Relaxed structures: GaBAs2

In GaBAs2, one B atom in 8 was replaced by C, Si or Te. All runs used one cell of 32 atoms, in which the atoms and the lattice relaxed.

C substituting for B in GaBAs2 (P-4m2), 1 in 8, relaxed in PBE (GPAW):
{"group": "I-42m", "cell": {"a": 10.485, "c": 10.866}, "sites": [["As", "8i", 0.1249, 0.1249, 0.395], ["As", "8i", 0.1251, 0.1251, 0.8957], ["As", "16j", 0.1249, 0.3747, 0.6056], ["B", "2b", 0, 0, 0.5], ["B", "4c", 0, 0.5, 0], ["B", "8i", 0.2499, 0.2499, 0.5008], ["C", "2a", 0, 0, 0], ["Ga", "16j", 0.0009, 0.2496, 0.2497]]}

Si substituting for B in GaBAs2 (P-4m2), 1 in 8, spin-polarized, relaxed in PBE (GPAW):
{"group": "I-42m", "cell": {"a": 10.62, "c": 10.875}, "sites": [["As", "8i", 0.1215, 0.1215, 0.3941], ["As", "8i", 0.1399, 0.1399, 0.8861], ["As", "16j", 0.1238, 0.3748, 0.6035], ["B", "2b", 0, 0, 0.5], ["B", "4c", 0, 0.5, 0], ["B", "8i", 0.2431, 0.2431, 0.4996], ["Ga", "16j", 0.0021, 0.2538, 0.2515], ["Si", "2a", 0, 0, 0]]}

Te substituting for B in GaBAs2 (P-4m2), 1 in 8, spin-polarized, relaxed in PBE (GPAW):
{"group": "I-42m", "cell": {"a": 10.821, "c": 10.758}, "sites": [["As", "8i", 0.1154, 0.1154, 0.8899], ["As", "8i", 0.1607, 0.1607, 0.3787], ["As", "16j", 0.1211, 0.3731, 0.1024], ["B", "2a", 0, 0, 0], ["B", "4c", 0, 0.5, 0], ["B", "8i", 0.2325, 0.2325, 0.9963], ["Ga", "16j", 0.0016, 0.2557, 0.7483], ["Te", "2b", 0, 0, 0.5]]}
